InFe2GaO5 (C2/c)

The starting structure is that of Zn2InGaO5 (P63/mmc), with Zn replaced by Fe.

Method
VASP relaxed the atoms and the lattice in PBE+U, with PBE PAW potentials (O, Fe_pv, Ga_d, In_d), a 520 eV cutoff, Gaussian smearing of 0.05 eV, U = 5.3 eV on Fe d and 8×8×1 k-points along the computed cell's own vectors. r2SCAN was run once at that geometry, with no U, from the same starting spins. The spins are collinear and spin–orbit coupling is left out, so no moment has an orbital part. An atom's moment is the part within a sphere round it, so the atoms' moments needn't add up to the cell's. In a test, such moments on V to Ni lay typically 0.2 to 0.4 μB from measured ordered moments. In a test, a search of spin orders like the one below ended with antiparallel spins for three in four known antiferromagnets, and with parallel ones for seven in eight ferromagnets.

Computing times, on virtual CPUs of a shared server
Method | k-points | Work | Runs | Total CPU time
PBE+U (VASP) | 8×8×1 | 1 cell of 18 atoms, relaxed | 20 | 23 h
r2SCAN (VASP) | 8×8×1 | 1 cell of 18 atoms, fixed geometry | 1 | 14 h
A total includes any relaxation, mostly from another method's geometry, and further runs for band edges, spin states, other properties or references, whose cells and meshes can differ.

The PBE+U formation energy is against the pure elements, each relaxed by the same method but with no U on Fe. It includes the fitted corrections of Wang et al. (2021) that the Materials Project uses: −0.687 eV for each O and −2.256 eV for each Fe. In a test on known compounds, such values lay typically 0.05 eV per atom from measured enthalpies, and over 0.18 in one case of ten. It doesn't show whether the crystal is stable against other compounds.

Results
Property | Method and value
Net spin moment of the 18-atom cell | PBE+U gives 16.00 μB, r2SCAN gives 16.25 μB
Formation energy | PBE+U gives −1.826 eV/atom
Volume | PBE+U gives 12.66 Å³ per atom

In PBE+U the state given has parallel spins, and a gap at the computed k-points. Its spins started with sizes of 5 μB on Fe. The crystal was first relaxed from a start with parallel spins, and two other patterns of signs were then tried at that geometry. The first state was taken further. The nearest other had antiparallel spins that cancel, and lay 4 meV per atom of Fe above it. So small a difference leaves the true order open. While the symmetry was kept, the lowest of these states had partly filled d levels and no gap. So it was relaxed again with no symmetry, which lets the d orbitals fill otherwise. That lowered it by 168 meV per atom, and gave the structure and values here. The orders weren't compared again. Any distortions of under 0.02 Å were then averaged out. The crystal started in the space group P63/mmc and ended in C2/c. That change may belong to this one state at 0 K, and need not be seen in a sample.

Structure
The crystal is monoclinic (C2/c). Its 18-atom cell in fractional coordinates:
a, b, c = 3.396, 3.435, 22.648 Å; α, β, γ = 88.46°, 90.78°, 120.38°
O 0.332 0.6554 0.5471
O 0.0394 0.0304 0.6631
O 0.3668 0.6805 0.7496
O 0.0394 0.0032 0.8362
O 0.332 0.6707 0.9522
O 0.6646 0.3217 0.0471
O 0.9572 0.9893 0.1631
O 0.6298 0.312 0.2496
O 0.9572 0.9621 0.3362
O 0.6646 0.337 0.4522
Fe 0.3636 0.6953 0.637
Fe 0.3636 0.6625 0.8622
Fe 0.633 0.33 0.137
Fe 0.633 0.2972 0.3622
Ga 0.0366 0.0154 0.7496
Ga 0.96 0.9771 0.2496
In 0.9983 0.9962 0.4996
In 0.9983 0.9962 0.9996

Spin moments in μB, in the same order of atoms:
PBE+U: 0.02 0.07 0.03 0.07 0.02 0.02 0.07 0.03 0.07 0.02 3.73 3.73 3.73 3.73 0.01 0.01 0.01 0.01
r2SCAN: 0.06 0.16 0.04 0.16 0.06 0.06 0.16 0.04 0.16 0.06 3.65 3.65 3.65 3.65 0.01 0.00 0.01 0.01